Relaxed structures: Ba2BiTaO6

A uniaxial stress strained Ba2BiTaO6 along [010]. Positive strain is tensile. The atoms and the rest of the lattice relaxed, so that the only stress is the imposed one.

Ba2BiTaO6 (C2/m), -1.5% uniaxial strain along [010], relaxed in HSE06 (VASP):
{"group": "C2/m", "cell": {"a": 10.464, "b": 5.947, "c": 6.131, "beta": 125.26}, "sites": [["Ba", "4i", 0.2478, 0, 0.7431], ["Bi", "2a", 0, 0, 0], ["O", "4i", 0.2284, 0.5, 0.7948], ["O", "8j", 0.0365, 0.2656, 0.3103], ["Ta", "2d", 0, 0.5, 0.5]]}

Ba2BiTaO6 (C2/m), -1.5% uniaxial strain along [010], relaxed in PBEsol (VASP):
{"group": "C2/m", "cell": {"a": 10.414, "b": 5.92, "c": 6.128, "beta": 125.2}, "sites": [["Ba", "4i", 0.2479, 0, 0.742], ["Bi", "2a", 0, 0, 0], ["O", "4i", 0.2282, 0.5, 0.8016], ["O", "8j", 0.0411, 0.2646, 0.3154], ["Ta", "2d", 0, 0.5, 0.5]]}

Ba2BiTaO6 (C2/m), -1.5% uniaxial strain along [010], relaxed in r2SCAN (VASP):
{"group": "C2/m", "cell": {"a": 10.493, "b": 5.959, "c": 6.154, "beta": 125.3}, "sites": [["Ba", "4i", 0.2481, 0, 0.744], ["Bi", "2a", 0, 0, 0], ["O", "4i", 0.2286, 0.5, 0.7943], ["O", "8j", 0.0361, 0.2654, 0.31], ["Ta", "2d", 0, 0.5, 0.5]]}

Ba2BiTaO6 (C2/m), -3% uniaxial strain along [010], relaxed in HSE06 (VASP):
{"group": "C2/m", "cell": {"a": 10.493, "b": 5.856, "c": 6.169, "beta": 125.26}, "sites": [["Ba", "4i", 0.2469, 0, 0.7431], ["Bi", "2a", 0, 0, 0], ["O", "4i", 0.2281, 0.5, 0.7947], ["O", "8j", 0.037, 0.2634, 0.3121], ["Ta", "2d", 0, 0.5, 0.5]]}

Ba2BiTaO6 (C2/m), -3% uniaxial strain along [010], relaxed in PBEsol (VASP):
{"group": "C2/m", "cell": {"a": 10.439, "b": 5.83, "c": 6.166, "beta": 125.2}, "sites": [["Ba", "4i", 0.2473, 0, 0.7424], ["Bi", "2a", 0, 0, 0], ["O", "4i", 0.2279, 0.5, 0.8014], ["O", "8j", 0.0417, 0.2624, 0.3171], ["Ta", "2d", 0, 0.5, 0.5]]}

Ba2BiTaO6 (C2/m), -3% uniaxial strain along [010], relaxed in r2SCAN (VASP):
{"group": "C2/m", "cell": {"a": 10.521, "b": 5.868, "c": 6.192, "beta": 125.31}, "sites": [["Ba", "4i", 0.2474, 0, 0.7441], ["Bi", "2a", 0, 0, 0], ["O", "4i", 0.2282, 0.5, 0.7944], ["O", "8j", 0.0367, 0.2633, 0.312], ["Ta", "2d", 0, 0.5, 0.5]]}

Ba2BiTaO6 (C2/m), -4.5% uniaxial strain along [010], relaxed in HSE06 (VASP):
{"group": "C2/m", "cell": {"a": 10.524, "b": 5.766, "c": 6.207, "beta": 125.26}, "sites": [["Ba", "4i", 0.2463, 0, 0.7431], ["Bi", "2a", 0, 0, 0], ["O", "4i", 0.2277, 0.5, 0.7945], ["O", "8j", 0.0375, 0.2614, 0.3138], ["Ta", "2d", 0, 0.5, 0.5]]}

Ba2BiTaO6 (C2/m), -4.5% uniaxial strain along [010], relaxed in PBEsol (VASP):
{"group": "C2/m", "cell": {"a": 10.468, "b": 5.74, "c": 6.205, "beta": 125.19}, "sites": [["Ba", "4i", 0.247, 0, 0.7428], ["Bi", "2a", 0, 0, 0], ["O", "4i", 0.2275, 0.5, 0.8011], ["O", "8j", 0.0421, 0.2603, 0.3187], ["Ta", "2d", 0, 0.5, 0.5]]}

Ba2BiTaO6 (C2/m), -4.5% uniaxial strain along [010], relaxed in r2SCAN (VASP):
{"group": "C2/m", "cell": {"a": 10.552, "b": 5.777, "c": 6.231, "beta": 125.31}, "sites": [["Ba", "4i", 0.247, 0, 0.7443], ["Bi", "2a", 0, 0, 0], ["O", "4i", 0.2279, 0.5, 0.7944], ["O", "8j", 0.0373, 0.2612, 0.3137], ["Ta", "2d", 0, 0.5, 0.5]]}

Ba2BiTaO6 (C2/m), -4.5% uniaxial strain along [010], other dimensions held, relaxed in HSE06 (VASP):
{"group": "C2/m", "cell": {"a": 10.439, "b": 5.766, "c": 6.094, "beta": 125.26}, "sites": [["Ba", "4i", 0.2484, 0, 0.7446], ["Bi", "2a", 0, 0, 0], ["O", "4i", 0.2284, 0.5, 0.7982], ["O", "8j", 0.0389, 0.2624, 0.3134], ["Ta", "2d", 0, 0.5, 0.5]]}

Ba2BiTaO6 (C2/m), -4.5% uniaxial strain along [010], other dimensions held, relaxed in PBEsol (VASP):
{"group": "C2/m", "cell": {"a": 10.39, "b": 5.74, "c": 6.089, "beta": 125.2}, "sites": [["Ba", "4i", 0.2489, 0, 0.7442], ["Bi", "2a", 0, 0, 0], ["O", "4i", 0.2283, 0.5, 0.8044], ["O", "8j", 0.0433, 0.2614, 0.3181], ["Ta", "2d", 0, 0.5, 0.5]]}

Ba2BiTaO6 (C2/m), -4.5% uniaxial strain along [010], other dimensions held, relaxed in r2SCAN (VASP):
{"group": "C2/m", "cell": {"a": 10.467, "b": 5.777, "c": 6.115, "beta": 125.28}, "sites": [["Ba", "4i", 0.2488, 0, 0.7456], ["Bi", "2a", 0, 0, 0], ["O", "4i", 0.2285, 0.5, 0.7978], ["O", "8j", 0.0386, 0.2622, 0.3131], ["Ta", "2d", 0, 0.5, 0.5]]}
